Relaxed structures: SnWO5

A uniaxial stress strained SnWO5 along [100]. Positive strain is tensile. Indices refer to the conventional cell of the ordered crystal (Pm). The atoms and the rest of the lattice relaxed, so that the only stress is the imposed one.

SnWO5 (Pm), -2.4% uniaxial strain along [100], relaxed in PBEsol (VASP):
{"group": "Pm", "cell": {"a": 3.703, "b": 3.778, "c": 6.749, "beta": 96.2}, "sites": [["O", "1a", 0.2075, 0, 0.826], ["O", "1a", 0.6301, 0, 0.5081], ["O", "1a", 0.7545, 0, 0.086], ["O", "1b", 0.2058, 0.5, 0.2855], ["O", "1b", 0.7017, 0.5, 0.7883], ["Sn", "1a", 0.2985, 0, 0.2303], ["W", "1a", 0.702, 0, 0.7757]]}

SnWO5 (Pm), -1.2% uniaxial strain along [100], relaxed in PBEsol (VASP):
{"group": "Pm", "cell": {"a": 3.749, "b": 3.777, "c": 6.74, "beta": 97.11}, "sites": [["O", "1a", 0.2039, 0, 0.8248], ["O", "1a", 0.6236, 0, 0.5108], ["O", "1a", 0.7573, 0, 0.0873], ["O", "1b", 0.2123, 0.5, 0.278], ["O", "1b", 0.6898, 0.5, 0.7916], ["Sn", "1a", 0.3062, 0, 0.2283], ["W", "1a", 0.7068, 0, 0.7792]]}

SnWO5 (Pm), +1.2% uniaxial strain along [100], relaxed in PBEsol (VASP):
{"group": "Pm", "cell": {"a": 3.84, "b": 3.778, "c": 6.713, "beta": 98.8}, "sites": [["O", "1a", 0.1982, 0, 0.8267], ["O", "1a", 0.6049, 0, 0.5151], ["O", "1a", 0.7618, 0, 0.091], ["O", "1b", 0.2232, 0.5, 0.2616], ["O", "1b", 0.6825, 0.5, 0.7969], ["Sn", "1a", 0.317, 0, 0.223], ["W", "1a", 0.7124, 0, 0.7857]]}

SnWO5 (Pm), +2.4% uniaxial strain along [100], relaxed in PBEsol (VASP):
{"group": "Pm", "cell": {"a": 3.885, "b": 3.776, "c": 6.69, "beta": 99.42}, "sites": [["O", "1a", 0.1959, 0, 0.8281], ["O", "1a", 0.5985, 0, 0.5163], ["O", "1a", 0.7628, 0, 0.0929], ["O", "1b", 0.2254, 0.5, 0.2547], ["O", "1b", 0.6808, 0.5, 0.7988], ["Sn", "1a", 0.3204, 0, 0.2209], ["W", "1a", 0.7162, 0, 0.7883]]}

SnWO5 (Pm), +2.4% uniaxial strain along [100], other dimensions held, relaxed in PBEsol (VASP):
{"group": "Pm", "cell": {"a": 3.885, "b": 3.778, "c": 6.733, "beta": 98.2}, "sites": [["O", "1a", 0.1965, 0, 0.8236], ["O", "1a", 0.6053, 0, 0.5164], ["O", "1a", 0.7591, 0, 0.0903], ["O", "1b", 0.2158, 0.5, 0.2597], ["O", "1b", 0.684, 0.5, 0.7979], ["Sn", "1a", 0.32, 0, 0.2254], ["W", "1a", 0.7193, 0, 0.7866]]}
